Tetragonal HfCu2Al from first principles

HfCu2Al was built from TiCu2Al (P4mm; itself made from TiCu by substitution) by replacing Ti by Hf.

We optimised the atoms and lattice with plane-wave PBE, keeping the symmetry. For comparison we relaxed it with the machine-learned potential PET-OMat-S and r2SCAN.

Computing times, on virtual CPUs of a shared Intel Xeon (Granite Rapids) server
Method | k-points | One run
PBE | 13×13×6 | 65 s on 1 CPU
r2SCAN | 13×13×6 | 67 s on 1 CPU
PET-OMat-S | n/a | under 1 s on 1 CPU
One run is the wall time to compute the 4-atom cell from scratch, at fixed geometry with those k-points, plus any analysis of its bands, orbitals and charges, which differs between methods.

The density of states is a broadened average over interpolated bands, and can be 20% or more from the value at the Fermi level itself. The Fermi velocity is from interpolated bands, which at times puts it 10 to 20% too low.

Property | Method and value
Formation energy (eV/atom) | PBE gives −0.199, PET-OMat-S gives −0.204, r2SCAN gives −0.207
Volume per atom (Å³) | PBE gives 15.20, PET-OMat-S gives 15.07, r2SCAN gives 14.78
Bulk modulus (GPa) | PBE gives 124, PET-OMat-S gives 124
Density of states at E_F (states/eV per atom) | PBE gives 0.51, r2SCAN gives 0.48
Shear modulus (GPa) | PBE gives 47, PET-OMat-S gives 46
Highest phonon at Γ (cm⁻¹) | PBE gives 281, PET-OMat-S gives 278, r2SCAN gives 296
Mean Fermi velocity (10⁵ m/s) | PBE gives 4.6, r2SCAN gives 4.9

It has no band gap in PBE.

At 0 K, PBE finds no imaginary vibration at the zone centre.

The crystal is tetragonal (P4mm). Its primitive cell in extended XYZ format, in Å:
4
Lattice="3.0736 0 0 0 3.0736 0 0 0 6.4337" pbc="T T T"
Al 1.537 1.537 4.298
Hf 0 0 2.325
Cu 0 0 5.681
Cu 1.537 1.537 0.563